Crystal record: Li6VSbO8 (P2)

This crystal was derived from Li3NbO4 (P2/c) by replacing Nb by V, then replacing 50% of the V by Sb in an ordered pattern.

VASP relaxed the cell in HSE06, with PBE PAW potentials (Li_sv, O, V_sv, Sb_GW), a 520 eV cutoff, Gaussian smearing of 0.02 eV, 25% exact exchange screened at 0.2 1/Å, and energies, forces and stresses corrected to twice the k-points along each axis by r2SCAN's change. A copy was also relaxed with r2SCAN (VASP).

Computing times, on virtual CPUs of a shared Intel Xeon server
Method | k-points | One run
HSE06 (VASP) | 3×3×3 | 7 min on 16 CPUs
r2SCAN (VASP) | 6×5×6 | 5.7 min on 2 CPUs
LAK (VASP) | 6×5×6 | 6.8 min on 2 CPUs
B1WC (VASP) | 3×3×3 | 3.5 min on 16 CPUs
One run is the wall time to compute the 16-atom cell from scratch, at fixed geometry with those k-points, plus any analysis of its bands, orbitals and charges, which differs between methods. Semilocal runs correct the energies, forces and stresses of HSE06 (VASP) for a coarse k-mesh, and a single run's time leaves them out.

Spin-orbit coupling is left out of the properties listed below, though the crystal holds Sb. The HSE06 k-mesh is coarse, which can put its gap about 0.05 eV off.

{"space_group": "P2 (No. 3)", "abc_angstrom": [5.013, 5.931, 5.104], "angles": [90, 109.13, 90], "sites": [["Li", "1c", 0.5, 0.8725, 0], ["Li", "1a", 0, 0.0847, 0], ["Li", "1c", 0.5, 0.3801, 0], ["Li", "1a", 0, 0.6406, 0], ["Li", "1d", 0.5, 0.1201, 0.5], ["Li", "1b", 0, 0.8684, 0.5], ["O", "2e", 0.2673, 0.8694, 0.2542], ["O", "2e", 0.2158, 0.1552, 0.7318], ["O", "2e", 0.2535, 0.6098, 0.7278], ["O", "2e", 0.2384, 0.393, 0.2872], ["Sb", "1d", 0.5, 0.6439, 0.5], ["V", "1b", 0, 0.3351, 0.5]]}

At 0 K, the machine-learned potential SevenNet-l3i5 finds no imaginary vibration in a supercell of 64 atoms. Its HSE06 energy of mixing from Li3VO4 and Li3SbO4 in the P2/c structure is +6 meV/atom.

Property | Method and value
Band gap (eV) | HSE06 gives 3.91, r2SCAN gives 2.51
Formation energy (eV/atom) | HSE06 gives −2.151, r2SCAN gives −2.308
Volume per atom (Å³) | HSE06 gives 8.96, r2SCAN gives 8.89

In HSE06 the gap is indirect; the valence edge is mainly O p. HLE17 in the program VASP has no result, as it failed a test of convergence.